Relaxed structures: Ge2SSe

Hydrostatic pressure was applied to Ge2SSe. The atoms and the lattice relaxed at each pressure.

Ge2SSe (R-3m), at 2 GPa, relaxed in PBE (GPAW):
{"group": "R-3m", "cell": {"a": 3.878, "c": 18.974}, "sites": [["Ge", "6c", 0, 0, 0.2464], ["S", "3b", 0, 0, 0.5], ["Se", "3a", 0, 0, 0]]}

Ge2SSe (R-3m), at 2 GPa, relaxed in r2SCAN (VASP):
{"group": "R-3m", "cell": {"a": 3.858, "c": 18.871}, "sites": [["Ge", "6c", 0, 0, 0.2465], ["S", "3b", 0, 0, 0.5], ["Se", "3a", 0, 0, 0]]}

Ge2SSe (R-3m), at 4 GPa, relaxed in PBE (GPAW):
{"group": "R-3m", "cell": {"a": 3.843, "c": 18.8}, "sites": [["Ge", "6c", 0, 0, 0.2463], ["S", "3b", 0, 0, 0.5], ["Se", "3a", 0, 0, 0]]}

Ge2SSe (R-3m), at 4 GPa, relaxed in r2SCAN (VASP):
{"group": "R-3m", "cell": {"a": 3.826, "c": 18.708}, "sites": [["Ge", "6c", 0, 0, 0.2465], ["S", "3b", 0, 0, 0.5], ["Se", "3a", 0, 0, 0]]}

Ge2SSe (R-3m), at 6 GPa, relaxed in PBE (GPAW):
{"group": "R-3m", "cell": {"a": 3.814, "c": 18.63}, "sites": [["Ge", "6c", 0, 0, 0.2462], ["S", "3b", 0, 0, 0.5], ["Se", "3a", 0, 0, 0]]}

Ge2SSe (R-3m), at 6 GPa, relaxed in r2SCAN (VASP):
{"group": "R-3m", "cell": {"a": 3.797, "c": 18.56}, "sites": [["Ge", "6c", 0, 0, 0.2464], ["S", "3b", 0, 0, 0.5], ["Se", "3a", 0, 0, 0]]}
